Relaxed structures from a DFT study of S on O's site in HfO2 (P21/c)

They can include metastable forms and reference structures, such as a clean host or a free molecule. Learned potentials proposed many of the starting structures, and made any amorphous part.

A periodic cell (Hf24O47S, charge +2), relaxed in HSE06:
72
Lattice="5.9776 -5.1817 -5.2301 5.9776 5.1817 -5.2301 3.3847 0 10.4407" pbc="T T T"
O 8.521 0.92 -7.051
Hf 10.201 -0.209 -6.729
Hf 7.273 -2.775 -6.323
Hf 7.306 2.392 -6.346
O 8.986 -1.71 -6.045
O 10.777 1.332 -5.308
O 6.213 3.933 -5.163
O 11.241 -1.321 -5.122
O 6.213 -1.243 -5.137
O 7.98 -3.455 -4.375
O 7.987 1.801 -4.397
Hf 9.707 -2.406 -4.154
Hf 9.702 2.819 -4.123
Hf 11.884 0.102 -3.705
Hf 6.862 0.239 -3.731
O 8.587 -0.833 -3.467
O 5.463 -3.79 -2.728
O 10.373 1.307 -2.733
O 5.294 1.393 -2.736
O 10.878 -1.351 -2.526
O 5.729 -1.241 -2.547
O 5.853 3.92 -2.486
O 12.743 0.884 -1.933
O 7.555 0.803 -1.804
O 2.462 0.902 -1.817
Hf 9.294 -0.207 -1.557
Hf 14.439 -0.215 -1.613
Hf 4.159 -0.137 -1.542
Hf 6.269 -2.571 -1.121
Hf 6.46 2.378 -1.118
O 8.157 -1.815 -0.9
O 8.29 3.318 -0.931
O 3.02 -1.656 -0.764
S 7.39 -4.712 -0.545
O 10.019 1.229 -0.127
O 4.863 1.261 -0.121
O 10.483 -1.25 0.081
O 5.333 -1.228 0.098
O 7.264 -3.523 0.672
O 7.195 1.723 0.765
O 12.35 1.69 0.751
Hf 8.92 2.779 1.038
Hf 9.01 -2.321 1.054
Hf 0.826 0.158 1.404
Hf 6.042 0.243 1.481
Hf 11.159 0.233 1.51
O 7.734 -0.91 1.739
O 12.885 -0.847 1.817
O 7.683 4.24 1.789
O 2.592 -0.735 1.916
O 9.539 -3.818 2.44
O 4.442 1.302 2.494
O 9.573 1.334 2.462
O 5.003 -1.399 2.668
O 10.06 -1.313 2.689
O 10.036 3.859 2.675
O 6.759 0.866 3.371
Hf 3.616 -0.289 3.71
Hf 8.475 -0.206 3.661
Hf 5.614 -2.87 4.11
Hf 5.616 2.385 4.112
O 7.305 -1.719 4.385
O 7.289 3.495 4.409
O 9.096 -3.934 5.052
O 4.088 1.255 5.089
O 9.121 1.267 5.064
O 4.56 -1.275 5.312
O 6.342 1.737 6.01
Hf 8.032 -2.347 6.262
Hf 8.027 2.814 6.287
Hf 5.152 0.228 6.732
O 6.838 -0.868 7.019

A periodic cell (Hf24O47S, charge +1, net moment 1 μB), relaxed in HSE06:
72
Lattice="5.9776 -5.1817 -5.2301 5.9776 5.1817 -5.2301 3.3847 0 10.4407" pbc="T T T"
O 8.491 0.879 -7.042
Hf 10.199 -0.207 -6.749
Hf 7.275 -2.775 -6.314
Hf 7.312 2.381 -6.338
O 9 -1.719 -6.045
O 10.741 1.323 -5.337
O 11.275 -1.283 -5.135
O 6.215 -1.248 -5.123
O 6.228 3.939 -5.149
O 7.999 -3.445 -4.36
O 7.987 1.792 -4.386
Hf 9.744 -2.381 -4.152
Hf 9.716 2.807 -4.118
Hf 11.982 0.189 -3.77
Hf 6.862 0.224 -3.716
O 8.591 -0.837 -3.463
O 5.394 -3.792 -2.738
O 10.394 1.302 -2.74
O 5.297 1.372 -2.733
O 10.901 -1.354 -2.54
O 5.734 -1.257 -2.528
O 5.824 3.868 -2.522
O 12.721 0.805 -1.86
O 7.558 0.779 -1.783
O 2.458 0.891 -1.805
Hf 9.33 -0.224 -1.562
Hf 14.454 -0.22 -1.597
Hf 4.165 -0.141 -1.54
Hf 6.272 -2.582 -1.058
Hf 6.479 2.373 -1.116
S 7.338 -4.769 -0.937
O 8.158 -1.815 -0.899
O 8.356 3.235 -0.945
O 3.036 -1.692 -0.796
O 10.025 1.21 -0.122
O 4.874 1.281 -0.125
O 10.465 -1.275 0.076
O 5.307 -1.192 0.1
O 12.325 1.7 0.774
O 7.173 1.776 0.8
O 7.066 -3.273 0.901
Hf 8.937 2.776 1.038
Hf 8.909 -2.365 1.056
Hf 0.852 0.174 1.441
Hf 11.134 0.2 1.505
Hf 6.043 0.253 1.495
O 7.783 -0.795 1.723
O 7.755 4.314 1.726
O 12.876 -0.85 1.789
O 2.626 -0.769 1.861
O 9.53 -3.833 2.457
O 4.436 1.303 2.5
O 9.569 1.335 2.472
O 5.028 -1.407 2.661
O 10.042 -1.335 2.696
O 10.053 3.847 2.684
O 6.731 0.843 3.409
Hf 3.63 -0.314 3.706
Hf 8.47 -0.205 3.666
Hf 5.619 -2.884 4.103
Hf 5.593 2.395 4.12
O 7.327 -1.759 4.359
O 7.319 3.444 4.378
O 9.11 -3.938 5.069
O 4.054 1.232 5.098
O 9.119 1.26 5.075
O 4.582 -1.283 5.318
O 6.323 1.748 6.025
Hf 8.025 -2.359 6.275
Hf 8.035 2.803 6.283
Hf 5.144 0.23 6.734
O 6.852 -0.85 7.005

A periodic cell (Hf24O47S), relaxed in HSE06:
72
Lattice="5.9776 -5.1817 -5.2301 5.9776 5.1817 -5.2301 3.3847 0 10.4407" pbc="T T T"
O 8.486 0.858 -7.038
Hf 10.236 -0.197 -6.778
Hf 7.287 -2.78 -6.306
Hf 7.32 2.373 -6.334
O 9.015 -1.711 -6.044
O 10.756 1.32 -5.336
O 6.217 -1.255 -5.114
O 11.312 -1.252 -5.146
O 6.233 3.926 -5.146
O 8.023 -3.451 -4.381
O 8.003 1.764 -4.395
Hf 9.765 -2.366 -4.163
Hf 9.736 2.797 -4.125
Hf 12.02 0.242 -3.784
Hf 6.864 0.213 -3.71
O 8.586 -0.862 -3.439
O 5.289 -3.807 -2.768
O 5.294 1.323 -2.743
O 10.398 1.302 -2.733
O 5.752 3.773 -2.576
O 5.748 -1.285 -2.511
O 10.906 -1.35 -2.541
O 7.57 0.795 -1.786
O 12.707 0.771 -1.819
O 2.467 0.886 -1.804
Hf 9.343 -0.226 -1.552
Hf 14.461 -0.224 -1.578
Hf 4.176 -0.149 -1.54
S 7.333 -4.699 -1.268
Hf 6.484 2.387 -1.121
Hf 6.299 -2.589 -1.015
O 8.371 3.219 -0.925
O 8.143 -1.758 -0.834
O 3.052 -1.719 -0.821
O 10.021 1.206 -0.115
O 4.883 1.299 -0.136
O 10.464 -1.282 0.083
O 5.293 -1.166 0.119
O 12.302 1.715 0.78
O 7.16 1.8 0.819
O 7.014 -3.195 1.023
Hf 8.935 2.782 1.044
Hf 8.863 -2.372 1.083
Hf 0.882 0.177 1.481
Hf 11.129 0.193 1.509
Hf 6.037 0.261 1.51
O 7.8 -0.743 1.737
O 7.786 4.364 1.698
O 12.853 -0.859 1.766
O 2.659 -0.811 1.803
O 9.534 -3.838 2.475
O 4.44 1.312 2.5
O 9.568 1.34 2.483
O 5.023 -1.398 2.676
O 10.033 -1.339 2.707
O 10.056 3.844 2.69
O 6.723 0.838 3.432
Hf 3.582 -0.314 3.714
Hf 8.469 -0.203 3.677
Hf 5.619 -2.88 4.102
Hf 5.575 2.395 4.13
O 7.334 -1.772 4.348
O 7.324 3.424 4.36
O 9.117 -3.939 5.075
O 4.036 1.229 5.111
O 9.123 1.252 5.082
O 4.582 -1.281 5.321
O 6.311 1.742 6.028
Hf 8.02 -2.372 6.284
Hf 8.037 2.79 6.276
Hf 5.136 0.229 6.736
O 6.856 -0.846 7

A periodic cell (Hf24O47S, charge -1, net moment 1 μB), relaxed in HSE06:
72
Lattice="5.9776 -5.1817 -5.2301 5.9776 5.1817 -5.2301 3.3847 0 10.4407" pbc="T T T"
O 8.496 0.882 -7.058
Hf 10.232 -0.212 -6.735
Hf 7.31 -2.821 -6.368
Hf 7.309 2.367 -6.335
O 9.003 -1.699 -6.019
O 10.698 1.271 -5.277
O 6.241 -1.286 -5.097
O 11.315 -1.292 -5.103
O 6.216 3.926 -5.14
O 8.159 -3.699 -4.726
O 8.011 1.732 -4.456
Hf 9.697 -2.444 -4.128
Hf 9.712 2.798 -4.107
Hf 6.863 0.228 -3.705
Hf 11.956 0.189 -3.733
O 8.57 -0.849 -3.44
O 5.263 -3.844 -2.738
O 10.415 1.326 -2.719
O 5.295 1.35 -2.75
O 5.727 -1.285 -2.476
O 10.875 -1.344 -2.501
O 5.797 3.85 -2.522
S 8.164 -3.501 -2.149
O 2.532 0.938 -1.955
O 7.654 0.977 -1.894
O 12.739 0.851 -1.843
Hf 14.453 -0.219 -1.561
Hf 4.179 -0.174 -1.533
Hf 9.292 -0.23 -1.531
Hf 6.439 2.393 -1.109
Hf 6.267 -2.743 -0.983
O 3.006 -1.678 -0.791
O 8.14 3.539 -0.765
O 7.946 -1.383 -0.57
O 4.917 1.269 -0.17
O 9.998 1.231 -0.126
O 10.456 -1.299 0.084
O 5.252 -1.229 0.162
O 7.255 1.675 0.74
O 7.149 -3.457 0.808
O 12.313 1.684 0.783
Hf 8.872 -2.355 1.054
Hf 8.918 2.804 1.08
Hf 0.865 0.228 1.5
Hf 6.104 0.197 1.479
Hf 11.13 0.191 1.513
O 12.837 -0.899 1.805
O 7.707 4.277 1.805
O 7.713 -0.965 1.938
O 2.541 -0.932 1.91
O 4.661 1.276 2.416
O 9.537 -3.852 2.463
O 9.567 1.325 2.479
O 4.959 -1.376 2.735
O 10.053 -1.328 2.692
O 10.038 3.853 2.699
O 6.843 0.883 3.401
Hf 3.469 -0.314 3.696
Hf 8.492 -0.243 3.723
Hf 5.604 -2.86 4.135
Hf 5.607 2.355 4.09
O 7.295 3.474 4.402
O 7.293 -1.727 4.451
O 9.11 -3.919 5.093
O 4.075 1.209 5.098
O 9.13 1.249 5.094
O 4.523 -1.311 5.335
O 6.358 1.701 5.968
Hf 8.033 -2.37 6.319
Hf 8.038 2.808 6.285
Hf 5.151 0.224 6.7
O 6.832 -0.894 7.02

A periodic cell (Hf24O47S, charge -2), relaxed in HSE06:
72
Lattice="5.9776 -5.1817 -5.2301 5.9776 5.1817 -5.2301 3.3847 0 10.4407" pbc="T T T"
O 8.499 0.883 -7.048
Hf 10.291 -0.199 -6.731
Hf 7.327 -2.829 -6.36
Hf 7.31 2.371 -6.327
O 9.021 -1.701 -6.037
O 10.663 1.271 -5.248
O 6.248 -1.277 -5.11
O 11.333 -1.321 -5.1
O 6.208 3.937 -5.134
O 8.155 -3.685 -4.721
O 7.994 1.756 -4.439
Hf 9.701 -2.434 -4.143
Hf 9.719 2.804 -4.102
Hf 11.969 0.19 -3.761
Hf 6.865 0.224 -3.708
Hf 6.839 -4.942 -3.638
O 8.591 -0.813 -3.469
O 5.191 -3.821 -2.752
O 5.286 1.324 -2.757
O 10.416 1.333 -2.714
O 5.733 -1.299 -2.479
O 10.896 -1.331 -2.509
O 5.771 3.786 -2.541
S 8.231 -3.418 -2.194
O 2.535 0.923 -1.953
O 7.644 0.952 -1.89
O 12.738 0.857 -1.844
Hf 4.189 -0.196 -1.539
Hf 9.302 -0.238 -1.54
Hf 14.458 -0.208 -1.549
Hf 6.431 2.369 -1.105
Hf 6.285 -2.81 -0.992
O 3.005 -1.679 -0.788
O 8.149 3.461 -0.764
O 7.96 -1.386 -0.571
O 4.911 1.242 -0.168
O 9.997 1.223 -0.125
O 10.472 -1.294 0.082
O 5.263 -1.251 0.156
O 7.149 -3.421 0.832
O 7.244 1.659 0.757
O 12.299 1.702 0.777
Hf 8.88 -2.344 1.052
Hf 8.913 2.792 1.082
Hf 6.091 0.179 1.486
Hf 11.146 0.197 1.523
O 12.844 -0.889 1.79
O 7.727 4.294 1.79
O 7.719 -0.954 1.938
O 2.529 -0.928 1.916
O 4.673 1.288 2.415
O 9.542 -3.851 2.466
O 9.567 1.323 2.486
O 4.928 -1.358 2.742
O 10.058 -1.33 2.687
O 10.038 3.853 2.705
O 6.839 0.878 3.413
Hf 3.386 -0.289 3.701
Hf 8.494 -0.242 3.72
Hf 5.59 -2.852 4.129
Hf 5.603 2.357 4.087
O 7.285 -1.72 4.439
O 7.298 3.469 4.387
O 9.1 -3.905 5.097
O 4.064 1.221 5.103
O 9.127 1.249 5.094
O 4.504 -1.304 5.336
O 6.35 1.704 5.969
Hf 8.044 -2.367 6.305
Hf 8.042 2.807 6.28
Hf 5.147 0.221 6.698
O 6.828 -0.896 7.013

A periodic cell (Hf24O47S, charge +6), relaxed in DD-RSH-CAM:
72
Lattice="5.9776 -5.1817 -5.2301 5.9776 5.1817 -5.2301 3.3847 0 10.4407" pbc="T T T"
O 8.47 0.882 -7.083
Hf 10.139 -0.219 -6.822
Hf 7.29 2.352 -6.31
O 8.991 -1.76 -6.009
O 10.688 1.291 -5.282
O 11.421 -1.159 -5.248
O 6.133 3.848 -5.152
O 6.258 -1.291 -5.116
Hf 9.967 -2.129 -4.302
O 7.906 1.818 -4.322
Hf 9.621 2.818 -4.08
O 7.979 -3.279 -3.681
Hf 6.869 0.164 -3.693
Hf 12.073 0.25 -3.725
O 8.729 -0.695 -3.555
O 5.303 1.293 -2.672
O 10.468 1.366 -2.697
O 5.491 -3.955 -2.596
O 11.012 -1.291 -2.593
O 5.78 3.792 -2.554
O 5.72 -1.352 -2.494
S 8.492 -3.446 -2.29
O 12.85 0.974 -1.949
Hf 9.451 -0.08 -1.653
O 7.592 0.688 -1.724
O 2.441 0.887 -1.722
Hf 14.451 -0.235 -1.553
O 8.235 -2.21 -1.507
Hf 4.134 -0.156 -1.51
Hf 6.465 2.295 -1.105
Hf 6.039 -2.714 -0.973
O 8.17 3.393 -0.809
O 2.994 -1.706 -0.722
O 10.069 1.233 -0.116
O 10.254 -1.33 0.001
O 4.84 1.305 -0.006
O 5.261 -1.24 0.126
O 7.223 -3.488 0.499
O 12.422 1.611 0.747
O 7.174 1.707 0.787
Hf 8.939 -2.515 1.118
Hf 8.892 2.738 1.128
Hf 0.745 -0.051 1.454
Hf 6.114 0.143 1.472
Hf 11.114 0.201 1.492
O 7.715 -0.955 1.658
O 12.799 -0.935 1.818
O 7.77 4.321 1.783
O 2.565 -0.731 1.947
O 9.557 -3.849 2.502
O 9.53 1.287 2.489
O 4.921 -1.314 2.738
O 9.971 -1.336 2.674
O 4.015 1.609 2.668
O 10.018 3.822 2.745
O 6.583 0.856 3.33
Hf 8.431 -0.176 3.684
Hf 3.507 -0.468 3.882
Hf 10.609 -2.716 4.023
Hf 5.677 -2.84 4.169
Hf 5.615 2.439 4.218
O 7.329 -1.685 4.461
O 7.246 3.495 4.452
O 9.307 -3.945 5.149
O 3.974 1.148 5.134
O 9.069 1.208 5.099
O 4.541 -1.369 5.4
O 6.257 1.705 6.039
Hf 8.059 -2.369 6.304
Hf 7.996 2.705 6.325
Hf 5.146 0.139 6.798
O 6.839 -0.901 7.081

A periodic cell (Hf24O47S, charge +5, net moment 1 μB), relaxed in DD-RSH-CAM:
72
Lattice="5.9776 -5.1817 -5.2301 5.9776 5.1817 -5.2301 3.3847 0 10.4407" pbc="T T T"
O 8.517 0.892 -7.07
Hf 10.161 -0.253 -6.762
Hf 7.261 -2.725 -6.352
Hf 7.296 2.344 -6.343
O 9.009 -1.724 -5.88
O 10.712 1.251 -5.262
O 11.431 -1.241 -5.199
O 6.15 3.86 -5.16
O 6.233 -1.274 -5.084
O 8.001 1.667 -4.414
Hf 10.081 -2.439 -4.274
Hf 9.637 2.801 -4.071
O 8.021 -3.365 -4.017
Hf 12.026 0.219 -3.724
Hf 6.721 0.262 -3.724
O 8.398 -1.239 -3.26
O 5.285 1.324 -2.739
O 10.418 1.308 -2.713
O 5.463 -3.949 -2.609
S 8.01 -2.569 -2.567
O 10.854 -1.305 -2.591
O 5.7 -1.32 -2.473
O 5.797 3.823 -2.548
O 12.812 0.969 -1.957
O 7.682 0.85 -1.903
O 2.47 0.924 -1.74
Hf 14.438 -0.225 -1.575
Hf 4.127 -0.192 -1.514
Hf 9.448 -0.072 -1.482
Hf 6.558 2.368 -1.153
O 8.157 -1.753 -1.011
Hf 6.092 -2.728 -0.943
O 8.198 3.536 -0.806
O 2.979 -1.687 -0.701
O 4.946 1.266 -0.153
O 10.059 1.28 -0.102
O 10.392 -1.272 0.075
O 5.262 -1.26 0.161
O 7.247 -3.611 0.486
O 12.402 1.613 0.746
O 7.239 1.683 0.72
Hf 8.929 -2.463 1.048
Hf 8.917 2.804 1.098
Hf 0.753 0.001 1.434
Hf 6.103 0.193 1.506
Hf 11.137 0.193 1.522
O 7.72 -0.992 1.756
O 7.699 4.256 1.83
O 12.8 -0.958 1.878
O 2.536 -0.763 1.956
O 9.555 -3.848 2.456
O 4.52 1.299 2.459
O 9.578 1.306 2.476
O 4.943 -1.379 2.735
O 10.034 -1.35 2.708
O 10.018 3.841 2.716
O 6.793 0.875 3.349
Hf 3.577 -0.309 3.744
Hf 8.473 -0.218 3.669
Hf 5.595 2.374 4.097
Hf 5.671 -2.818 4.155
O 7.218 3.526 4.442
O 7.323 -1.694 4.481
O 3.997 1.244 5.042
O 9.235 -3.939 5.119
O 9.095 1.235 5.087
O 4.544 -1.277 5.348
O 6.281 1.674 5.969
Hf 8.027 -2.383 6.315
Hf 7.948 2.757 6.272
Hf 5.143 0.189 6.766
O 6.816 -0.913 7.093

A periodic cell (Hf24O47S, charge +4), relaxed in DD-RSH-CAM:
72
Lattice="5.9776 -5.1817 -5.2301 5.9776 5.1817 -5.2301 3.3847 0 10.4407" pbc="T T T"
O 8.522 0.897 -7.068
Hf 10.17 -0.25 -6.747
Hf 7.28 -2.74 -6.301
Hf 7.298 2.342 -6.339
O 9.013 -1.709 -5.893
O 10.732 1.265 -5.283
O 11.397 -1.26 -5.171
O 6.162 3.879 -5.154
O 6.208 -1.266 -5.077
O 8.011 1.659 -4.423
O 8.029 -3.398 -4.167
Hf 10.005 -2.485 -4.225
Hf 9.646 2.796 -4.08
Hf 12.011 0.206 -3.746
Hf 6.725 0.261 -3.709
O 8.336 -1.192 -3.26
O 5.277 1.345 -2.739
O 10.404 1.279 -2.731
O 5.459 -3.92 -2.629
O 10.84 -1.334 -2.576
S 8.135 -2.585 -2.495
O 5.674 -1.29 -2.467
O 5.81 3.853 -2.538
O 12.8 0.954 -1.964
O 7.68 0.893 -1.903
O 2.466 0.923 -1.76
Hf 14.436 -0.226 -1.584
Hf 4.127 -0.185 -1.508
Hf 9.422 -0.091 -1.489
Hf 6.535 2.391 -1.144
Hf 6.131 -2.699 -0.974
O 8.083 -1.688 -0.918
O 8.186 3.558 -0.79
O 2.973 -1.677 -0.698
O 4.945 1.27 -0.158
O 10.05 1.271 -0.113
O 10.395 -1.272 0.079
O 5.264 -1.256 0.164
O 7.254 -3.636 0.476
O 7.262 1.667 0.708
O 12.389 1.615 0.753
Hf 8.926 -2.46 1.046
Hf 8.921 2.806 1.092
Hf 0.77 0.06 1.416
Hf 6.128 0.19 1.492
Hf 11.135 0.185 1.529
O 7.725 -1.018 1.798
O 7.685 4.239 1.831
O 12.81 -0.946 1.875
O 2.538 -0.767 1.96
O 9.548 -3.859 2.448
O 4.598 1.224 2.436
O 9.581 1.302 2.475
O 4.942 -1.416 2.738
O 10.053 -1.358 2.726
O 10.017 3.837 2.713
O 6.835 0.879 3.353
Hf 3.585 -0.315 3.729
Hf 8.487 -0.237 3.684
Hf 5.607 2.358 4.082
Hf 5.668 -2.839 4.152
O 7.222 3.525 4.441
O 7.304 -1.699 4.487
O 4.002 1.248 5.019
O 9.181 -3.94 5.102
O 9.101 1.247 5.088
O 4.544 -1.277 5.346
O 6.29 1.68 5.967
Hf 8.02 -2.378 6.326
Hf 7.959 2.777 6.275
Hf 5.144 0.199 6.761
O 6.799 -0.913 7.092

A periodic cell (Hf24O47S, charge +3, net moment 1 μB), relaxed in DD-RSH-CAM:
72
Lattice="5.9776 -5.1817 -5.2301 5.9776 5.1817 -5.2301 3.3847 0 10.4407" pbc="T T T"
O 8.474 0.851 -7.044
Hf 10.136 -0.28 -6.752
Hf 7.273 -2.795 -6.286
Hf 7.299 2.344 -6.33
O 9.012 -1.783 -5.986
O 10.688 1.242 -5.281
O 11.346 -1.258 -5.151
O 6.224 -1.297 -5.073
O 6.17 3.883 -5.145
O 7.956 1.778 -4.373
O 8.034 -3.513 -4.289
Hf 9.848 -2.399 -4.158
Hf 9.635 2.825 -4.073
Hf 6.847 0.202 -3.698
Hf 11.994 0.185 -3.732
O 8.62 -0.805 -3.47
O 5.296 1.325 -2.723
O 10.424 1.319 -2.722
O 5.391 -3.925 -2.638
O 5.701 -1.328 -2.465
O 10.91 -1.35 -2.529
O 5.791 3.845 -2.522
S 8.215 -2.898 -2.215
O 12.773 0.91 -1.916
O 7.627 0.841 -1.8
O 2.456 0.875 -1.783
Hf 14.422 -0.249 -1.57
Hf 9.411 -0.104 -1.589
Hf 4.159 -0.162 -1.514
Hf 6.474 2.38 -1.111
Hf 6.057 -2.748 -0.971
O 8.093 -1.833 -0.987
O 8.161 3.551 -0.789
O 3.011 -1.703 -0.733
O 4.907 1.276 -0.129
O 10.033 1.265 -0.133
O 10.342 -1.284 0.074
O 5.274 -1.253 0.164
O 7.195 -3.588 0.555
O 7.23 1.699 0.748
O 12.349 1.641 0.778
Hf 8.92 -2.47 1.107
Hf 8.914 2.791 1.083
Hf 0.76 0.083 1.426
Hf 6.09 0.217 1.498
Hf 11.113 0.173 1.508
O 7.723 -0.988 1.76
O 12.812 -0.939 1.832
O 7.703 4.262 1.817
O 2.533 -0.776 1.963
O 9.539 -3.875 2.478
O 4.586 1.249 2.462
O 9.568 1.292 2.466
O 4.927 -1.391 2.746
O 10.037 -1.382 2.724
O 10.017 3.82 2.715
O 6.822 0.858 3.374
Hf 3.548 -0.31 3.739
Hf 8.492 -0.239 3.687
Hf 5.61 2.347 4.102
Hf 5.647 -2.84 4.154
O 7.25 3.474 4.436
O 7.314 -1.719 4.465
O 9.126 -3.96 5.111
O 3.993 1.236 5.067
O 9.122 1.22 5.086
O 4.533 -1.283 5.343
O 6.293 1.678 5.993
Hf 8.02 -2.38 6.323
Hf 7.992 2.744 6.292
Hf 5.148 0.182 6.767
O 6.822 -0.904 7.071

A periodic cell (Hf24O47S, charge +2), relaxed in DD-RSH-CAM:
72
Lattice="5.9776 -5.1817 -5.2301 5.9776 5.1817 -5.2301 3.3847 0 10.4407" pbc="T T T"
O 8.53 0.931 -7.065
Hf 10.201 -0.208 -6.729
Hf 7.275 -2.771 -6.323
Hf 7.309 2.395 -6.347
O 8.98 -1.7 -6.031
O 10.785 1.339 -5.309
O 6.204 3.93 -5.16
O 11.234 -1.319 -5.12
O 6.204 -1.246 -5.133
O 7.99 -3.466 -4.39
O 7.997 1.79 -4.411
Hf 9.708 -2.408 -4.156
Hf 9.703 2.816 -4.125
Hf 11.882 0.097 -3.7
Hf 6.864 0.236 -3.733
O 8.579 -0.847 -3.45
O 5.474 -3.787 -2.733
O 10.38 1.303 -2.732
O 5.304 1.391 -2.743
O 10.871 -1.349 -2.524
O 5.719 -1.239 -2.541
O 5.845 3.923 -2.487
O 12.75 0.894 -1.945
O 7.562 0.812 -1.819
O 2.469 0.915 -1.832
Hf 9.294 -0.205 -1.557
Hf 14.435 -0.213 -1.614
Hf 4.153 -0.13 -1.544
Hf 6.267 -2.565 -1.119
Hf 6.463 2.378 -1.12
O 8.145 -1.797 -0.879
O 8.29 3.314 -0.919
O 3.013 -1.644 -0.751
S 7.395 -4.7 -0.538
O 10.032 1.23 -0.128
O 4.872 1.262 -0.125
O 10.473 -1.255 0.085
O 5.325 -1.228 0.097
O 7.27 -3.534 0.661
O 12.357 1.678 0.737
O 7.202 1.711 0.751
Hf 8.918 2.775 1.039
Hf 9.008 -2.319 1.057
Hf 0.827 0.157 1.398
Hf 6.043 0.242 1.481
Hf 11.162 0.228 1.511
O 7.727 -0.916 1.753
O 12.879 -0.858 1.831
O 7.677 4.233 1.798
O 2.584 -0.742 1.927
O 9.548 -3.819 2.434
O 4.45 1.298 2.493
O 9.584 1.331 2.46
O 4.99 -1.397 2.672
O 10.049 -1.312 2.693
O 10.027 3.863 2.678
O 6.766 0.876 3.358
Hf 3.611 -0.292 3.712
Hf 8.472 -0.204 3.663
Hf 5.618 -2.869 4.109
Hf 5.619 2.388 4.112
O 7.297 -1.708 4.398
O 7.281 3.507 4.421
O 9.106 -3.931 5.048
O 4.097 1.255 5.085
O 9.132 1.269 5.06
O 4.55 -1.277 5.313
O 6.349 1.725 5.995
Hf 8.028 -2.347 6.26
Hf 8.022 2.811 6.285
Hf 5.155 0.226 6.731
O 6.83 -0.878 7.033

A periodic cell (Hf24O47S, charge +1, net moment 1 μB), relaxed in DD-RSH-CAM:
72
Lattice="5.9776 -5.1817 -5.2301 5.9776 5.1817 -5.2301 3.3847 0 10.4407" pbc="T T T"
O 8.501 0.891 -7.055
Hf 10.203 -0.204 -6.749
Hf 7.279 -2.773 -6.314
Hf 7.316 2.383 -6.341
O 8.995 -1.707 -6.033
O 10.745 1.333 -5.337
O 6.207 -1.252 -5.122
O 11.264 -1.285 -5.13
O 6.219 3.937 -5.147
O 8.008 -3.462 -4.377
O 7.993 1.78 -4.401
Hf 9.741 -2.386 -4.155
Hf 9.711 2.804 -4.125
Hf 11.975 0.181 -3.767
Hf 6.865 0.221 -3.717
O 8.584 -0.851 -3.449
O 5.406 -3.79 -2.747
O 10.401 1.302 -2.741
O 5.306 1.37 -2.74
O 10.889 -1.354 -2.536
O 5.724 -1.252 -2.525
O 5.815 3.869 -2.524
O 12.726 0.815 -1.876
O 7.565 0.792 -1.8
O 2.466 0.904 -1.82
Hf 9.326 -0.221 -1.563
Hf 14.45 -0.221 -1.602
Hf 4.162 -0.136 -1.541
Hf 6.269 -2.57 -1.058
Hf 6.485 2.378 -1.118
S 7.336 -4.748 -0.913
O 8.145 -1.787 -0.875
O 8.36 3.232 -0.929
O 3.026 -1.676 -0.783
O 10.039 1.208 -0.122
O 4.884 1.283 -0.131
O 10.459 -1.277 0.079
O 5.298 -1.191 0.105
O 12.336 1.688 0.761
O 7.179 1.761 0.786
O 7.076 -3.291 0.885
Hf 8.932 2.772 1.037
Hf 8.915 -2.363 1.054
Hf 0.852 0.169 1.437
Hf 11.14 0.2 1.507
Hf 6.045 0.252 1.494
O 7.772 -0.813 1.74
O 7.742 4.3 1.741
O 12.868 -0.862 1.804
O 2.617 -0.781 1.877
O 9.539 -3.835 2.451
O 4.447 1.297 2.498
O 9.579 1.33 2.468
O 5.011 -1.404 2.67
O 10.035 -1.333 2.699
O 10.043 3.849 2.685
O 6.739 0.852 3.396
Hf 3.616 -0.312 3.712
Hf 8.469 -0.204 3.666
Hf 5.625 -2.886 4.106
Hf 5.597 2.396 4.121
O 7.32 -1.749 4.372
O 7.311 3.457 4.392
O 9.122 -3.939 5.062
O 4.072 1.232 5.094
O 9.13 1.262 5.07
O 4.574 -1.283 5.316
O 6.333 1.737 6.011
Hf 8.023 -2.359 6.274
Hf 8.033 2.802 6.283
Hf 5.148 0.228 6.734
O 6.843 -0.859 7.018

A periodic cell (Hf24O47S), relaxed in DD-RSH-CAM:
72
Lattice="5.9776 -5.1817 -5.2301 5.9776 5.1817 -5.2301 3.3847 0 10.4407" pbc="T T T"
O 8.492 0.868 -7.051
Hf 10.23 -0.194 -6.78
Hf 7.291 -2.777 -6.307
Hf 7.322 2.375 -6.334
O 9.009 -1.702 -6.033
O 10.765 1.325 -5.338
O 6.208 -1.258 -5.11
O 11.306 -1.248 -5.144
O 6.221 3.921 -5.147
O 8.031 -3.461 -4.395
O 8.009 1.755 -4.408
Hf 9.764 -2.366 -4.165
Hf 9.733 2.795 -4.128
Hf 12.019 0.242 -3.778
Hf 6.867 0.211 -3.709
O 8.58 -0.872 -3.426
O 5.301 -3.81 -2.774
O 5.303 1.322 -2.747
O 10.405 1.302 -2.735
O 5.744 3.777 -2.573
O 10.894 -1.351 -2.535
O 5.737 -1.28 -2.506
O 7.576 0.806 -1.8
O 12.713 0.78 -1.829
O 2.473 0.897 -1.817
Hf 9.339 -0.222 -1.553
Hf 14.456 -0.222 -1.58
Hf 4.172 -0.145 -1.54
S 7.331 -4.696 -1.271
Hf 6.486 2.388 -1.12
Hf 6.295 -2.573 -1.007
O 8.366 3.226 -0.912
O 3.043 -1.708 -0.81
O 8.134 -1.741 -0.819
O 10.03 1.208 -0.118
O 4.892 1.302 -0.139
O 10.455 -1.283 0.085
O 5.282 -1.163 0.123
O 12.309 1.705 0.77
O 7.166 1.788 0.807
O 7.019 -3.203 1.011
Hf 8.932 2.778 1.044
Hf 8.861 -2.373 1.083
Hf 0.885 0.169 1.467
Hf 11.132 0.191 1.51
Hf 6.041 0.258 1.509
O 7.777 4.354 1.708
O 12.845 -0.868 1.778
O 2.657 -0.821 1.814
O 7.793 -0.753 1.751
O 9.543 -3.84 2.47
O 4.45 1.308 2.496
O 9.577 1.338 2.479
O 5.019 -1.403 2.677
O 10.025 -1.337 2.711
O 10.046 3.846 2.693
O 6.729 0.848 3.42
Hf 3.594 -0.322 3.713
Hf 8.466 -0.2 3.677
Hf 5.624 -2.879 4.104
Hf 5.578 2.397 4.132
O 7.328 -1.762 4.362
O 7.316 3.434 4.373
O 9.127 -3.936 5.067
O 4.047 1.227 5.107
O 9.132 1.253 5.079
O 4.575 -1.285 5.326
O 6.318 1.732 6.016
Hf 8.017 -2.375 6.285
Hf 8.034 2.788 6.278
Hf 5.141 0.226 6.737
O 6.851 -0.855 7.013
